Relaxed structures: ScTiNi

In ScTiNi, one Sc atom in 9 was replaced by Mg or Nb. All runs used one cell of 27 atoms, in which the atoms and the lattice relaxed.

Mg substituting for Sc in ScTiNi (P-62m), 1 in 9, relaxed in r2SCAN:
27
Lattice="6.3059 -0.0062 -4.3459 -3.1475 -5.4642 -4.3459 -3.1582 5.4702 -4.3458" pbc="T T T"
Mg 1.291 -2.237 -8.702
Sc -2.624 0.003 -8.682
Ni -0.039 0.068 -8.704
Sc 1.309 2.274 -8.682
Ti -0.791 -1.423 -6.563
Ti 1.628 -0.027 -6.563
Ti 2.316 -4.012 -6.523
Ni -0.008 -3.669 -6.516
Ni -3.12 -1.815 -6.526
Ni 3.181 -1.828 -6.516
Ti -4.688 0.003 -6.488
Ti -0.822 1.424 -6.503
Ni -3.16 1.815 -6.517
Ni 3.132 1.795 -6.526
Ni 0.009 3.644 -6.517
Ti 2.341 4.061 -6.488
Sc -1.87 -3.215 -4.352
Sc 3.719 0.012 -4.352
Sc 1.298 -2.248 -4.336
Sc -2.594 -0.032 -4.349
Ni 0.005 -0.009 -4.346
Sc 1.325 2.231 -4.349
Sc -1.851 3.206 -4.347
Ni -3.128 5.418 -4.326
Ti -0.804 -1.417 -2.159
Ti 1.629 -0.012 -2.159
Ti -0.842 1.459 -2.186

Mg substituting for Sc in ScTiNi (P-62m), 1 in 9, relaxed in PBEsol:
27
Lattice="6.2716 -0.0048 -4.2853 -3.1316 -5.4337 -4.2853 -3.1397 5.4382 -4.2849" pbc="T T T"
Mg 1.289 -2.232 -8.579
Sc -2.617 0.002 -8.561
Ni -0.043 0.075 -8.583
Sc 1.306 2.267 -8.561
Ti -0.781 -1.401 -6.47
Ti 1.604 -0.025 -6.47
Ti 2.311 -4.002 -6.433
Ni -0.01 -3.649 -6.425
Ni -3.103 -1.806 -6.435
Ni 3.165 -1.816 -6.425
Ti -4.674 0 -6.396
Ti -0.811 1.405 -6.413
Ni -3.144 1.803 -6.426
Ni 3.116 1.784 -6.435
Ni 0.01 3.624 -6.426
Ti 2.337 4.048 -6.396
Sc -1.855 -3.192 -4.292
Sc 1.296 -2.245 -4.279
Sc -2.585 -0.028 -4.287
Ni 0.007 -0.012 -4.286
Sc 3.692 0.01 -4.292
Sc 1.317 2.225 -4.287
Sc -1.838 3.183 -4.285
Ni -3.11 5.387 -4.264
Ti -0.829 1.435 -2.153
Ti -0.792 -1.397 -2.133
Ti 1.606 -0.012 -2.133

Nb substituting for Sc in ScTiNi (P-62m), 1 in 9, relaxed in r2SCAN:
27
Lattice="6.3831 0.1187 -4.3215 -3.2943 -5.4686 -4.3215 -3.0899 5.3519 -4.3232" pbc="T T T"
Ti -0.783 -1.433 -10.714
Ti 1.633 -0.039 -10.714
Ni -0.123 0.212 -8.668
Ni 3.077 -5.33 -8.621
Nb 1.215 -2.105 -8.639
Sc -2.647 -0.028 -8.641
Sc 1.348 2.278 -8.641
Ti 2.23 -3.862 -6.593
Ti -0.753 -1.443 -6.56
Ti 1.626 -0.069 -6.56
Ni -0.122 -3.71 -6.506
Ni -3.132 -1.862 -6.477
Ni 3.274 -1.75 -6.506
Ti -0.835 1.446 -6.494
Ni -3.185 1.665 -6.471
Ni 3.179 1.781 -6.477
Ni 0.15 3.591 -6.471
Sc 1.285 -2.225 -4.358
Sc -1.929 -3.204 -4.332
Sc -2.587 -0.042 -4.311
Ni 0.001 -0.001 -4.329
Sc 3.739 0.069 -4.332
Sc 1.33 2.22 -4.311
Sc -1.825 3.161 -4.286
Ti -0.763 -1.43 -2.173
Ti 1.62 -0.054 -2.173
Ti -0.858 1.486 -2.037

Nb substituting for Sc in ScTiNi (P-62m), 1 in 9, relaxed in PBEsol:
27
Lattice="6.3477 0.1125 -4.2562 -3.2712 -5.441 -4.2562 -3.0772 5.3298 -4.2573" pbc="T T T"
Ni -0.005 0.009 -12.734
Ti -0.769 -1.414 -10.547
Ti 1.609 -0.041 -10.547
Nb 1.214 -2.102 -8.511
Sc -2.641 -0.033 -8.511
Ni -0.138 0.238 -8.543
Sc 1.349 2.271 -8.511
Ti 2.223 -3.85 -6.503
Ti -0.743 -1.421 -6.468
Ti 1.601 -0.067 -6.468
Ni -0.124 -3.69 -6.411
Ni -3.111 -1.852 -6.377
Ni 3.258 -1.738 -6.411
Ti -0.826 1.431 -6.395
Ni -3.169 1.66 -6.373
Ni 3.159 1.768 -6.377
Ni 0.146 3.575 -6.373
Sc -1.905 -3.187 -4.265
Sc 1.285 -2.226 -4.294
Ni 0.002 -0.003 -4.269
Sc 3.713 0.057 -4.265
Sc -2.575 -0.048 -4.246
Sc 1.329 2.206 -4.246
Sc -1.81 3.135 -4.219
Ti -0.752 -1.409 -2.139
Ti 1.596 -0.054 -2.139
Ti -0.849 1.47 -1.993
